PdAg2GaF6 (P-1)

The starting structure is a calculated one from the Alexandria database (agm004956774).

How was it computed?
Our DFT code relaxed the cell in r2SCAN, with our DFT code's soft PAW datasets, plane waves to 500 eV, Gaussian smearing of 0.1 eV. That geometry also served for the hybrid HSE06 (our DFT code). A copy was also relaxed with PBEsol (our DFT code) and the machine-learned potential SevenNet-l3i5.

Computing times, on virtual CPUs of a shared AMD EPYC server
Method | k-points | One run
r2SCAN (our DFT code) | 7×7×7 | 2.4 min on 1 CPU
r2SCAN (VASP) | 7×7×7 | not given
PBEsol (our DFT code) | 7×7×7 | 81 s on 1 CPU
r2SCAN+SOC (our DFT code) | 7×7×7 | 77 s on 4 CPUs
HSE06 (our DFT code) | 7×7×7 | 54 s on 8 CPUs
HSE12s (our DFT code) | 7×7×7 | 70 s on 8 CPUs
SevenNet-l3i5 | n/a | under 1 s on 1 CPU
PBEsol+DMFT (w2dynamics) | 8×8×8 | not given
One run is the wall time to compute the 10-atom cell from scratch, at fixed geometry with those k-points, plus any analysis of its bands, orbitals and charges, which differs between methods. DMFT's k-points and times are for primitive cells, which can have fewer atoms, and one run covers its bands and all the iterations of its loop.

HSE06 tends to make a metal's bands too wide and its moments too large, so a GGA is often nearer to measurement. The density of states is a broadened average over interpolated bands, and can be 20% or more from the value at the Fermi level itself.

Where are the atoms?
The crystal is triclinic (P-1). Its primitive cell in extended XYZ format, in Å:
10
Lattice="5.148 -0.0668 -0.0136 -0.015 5.3227 -0.0407 1.4391 2.2277 4.7994" pbc="T T T"
F 2.423 3.954 4.202
F 4.149 3.529 0.543
F 1.767 3.059 1.593
F 4.805 4.424 3.152
F 3.303 6.44 3.944
F 3.269 1.043 0.801
Ga 2.566 2.628 -0.027
Pd 0 0 0
Ag 1.661 5.402 2.283
Ag 4.911 2.081 2.463

What does the calculation predict?
Property | r2SCAN | HSE06 | PBEsol | SevenNet-l3i5
Formation energy (eV/atom) | −1.764 | n/a | −1.488 | −1.607
Volume per atom (Å³) | 13.21 | n/a | 13.11 | 14.15
Bulk modulus (GPa) | n/a | n/a | 65 | 37
Density of states at E_F (states/eV per atom) | 0.47 | 0.37 | 0.41 | n/a
Shear modulus (GPa) | n/a | n/a | 18 | 12
Debye temperature from elasticity (K) | n/a | n/a | 238 | 197
Highest phonon at Γ (cm⁻¹) | n/a | n/a | 529 | 479

It has no band gap in r2SCAN, and the states at the Fermi level are mainly Pd d. It has none in HSE06 or HSE12s either. Dynamical mean-field theory (PBEsol+DMFT in w2dynamics; U = 5.2 eV and J = 0.7 eV on Pd d; a static U of 12 eV on F p) describes the paramagnet at 600 K. Such results depend on U and J, and a gap is typically 0.6 eV off. The paramagnet is an insulator, whose states are 14% Pd d just below the gap and 62% just above. It has a gap of about 1.6 eV and unscreened d moments of up to 0.9 μB.

What is known of its stability?
At 0 K, PBEsol finds no imaginary vibration at the zone centre.